Crystal record: MoTaCN (P31m)

This crystal was derived from VTaCN (P31m; itself made from TaN by substitution) by replacing V by Mo.

How was it computed?
Structure relaxed by r2SCAN in our DFT code. Relaxed separately: PBEsol (our DFT code).

Computing times, on virtual CPUs of a shared AMD EPYC server
Method | k-points | One run
r2SCAN (our DFT code) | 8×8×6 | 68 s on 1 CPU
PBEsol (our DFT code) | 8×8×6 | 38 s on 1 CPU
LAK (VASP) | 8×8×6 | not given
HSE06 (our DFT code) | 8×8×6 | 83 s on 8 CPUs
HSEsol (our DFT code) | 8×8×6 | 64 s on 8 CPUs
One run is the wall time to compute the 12-atom cell from scratch, at fixed geometry with those k-points, plus any analysis of its bands, orbitals and charges, which differs between methods.

The formation energy's elemental references include diamond-cubic C. The resistivity is only the part that phonons cause in a perfect, ordered crystal, by the Boltzmann equation with harmonic phonons and no thermal expansion. In tests, half of 74 compounds measured 1.1 to 2 times r2SCAN's value, or 1.2 to 2.1 times PBEsol's, in part from their defects. A quarter measured more, carbides often several times as much, and a few about a third less than was computed. Spin-orbit coupling is left out, and can matter with Ta: in tests with Ta, W, Re, Ir and Pt, leaving it out put the resistivity 4 to 36% low. The mean over directions is the inverse of the mean conductivity, and is near a polycrystal's value.

Where are the atoms?
The crystal is trigonal, P31m (No. 157), with a = 5.209 Å, c = 5.749 Å. Its sites are C 3c (0, 0.3879, 0.505); N 3c (0, 0.3880, 0.997); Mo 1a (0, 0, 0.498), 2b (1/3, 2/3, 0.743); Ta 1a (0, 0, 0.003), 2b (1/3, 2/3, 0.254).

What is known of its stability?
At 0 K, r2SCAN finds no imaginary vibration in a supercell of 96 atoms.

What does the calculation predict?
Property | r2SCAN | PBEsol
Formation energy (eV/atom) | −0.627 | −0.603
Volume per atom (Å³) | 11.26 | 11.07
Resistivity from phonons at 300 K (mean over directions), in μΩ cm | n/a | 33.1
Bulk modulus (GPa) | n/a | 317

It has no band gap in r2SCAN, and the states at the Fermi level are mainly Mo d and Ta d. It has none in HSE06 or HSEsol either.